Relaxed structures: In5P4As

Hydrostatic pressure was applied to In5P4As. The atoms and the lattice relaxed at each pressure.

In5P4As (I-4), at 2 GPa, relaxed in PBE (GPAW):
{"group": "I-4", "cell": {"a": 9.371, "c": 5.928}, "sites": [["As", "2b", 0, 0, 0.5], ["In", "2c", 0, 0.5, 0.25], ["In", "8g", 0.1023, 0.204, 0.7575], ["P", "8g", 0.0999, 0.6982, 0.9999]]}

In5P4As (I-4), at 4 GPa, relaxed in PBE (GPAW):
{"group": "I-4", "cell": {"a": 9.285, "c": 5.873}, "sites": [["As", "2b", 0, 0, 0.5], ["In", "2c", 0, 0.5, 0.25], ["In", "8g", 0.1023, 0.204, 0.7576], ["P", "8g", 0.1, 0.6981, 0]]}

In5P4As (I-4), at 6 GPa, relaxed in PBE (GPAW):
{"group": "I-4", "cell": {"a": 9.209, "c": 5.825}, "sites": [["As", "2b", 0, 0, 0.5], ["In", "2c", 0, 0.5, 0.25], ["In", "8g", 0.1023, 0.204, 0.7578], ["P", "8g", 0.1, 0.6981, 0]]}
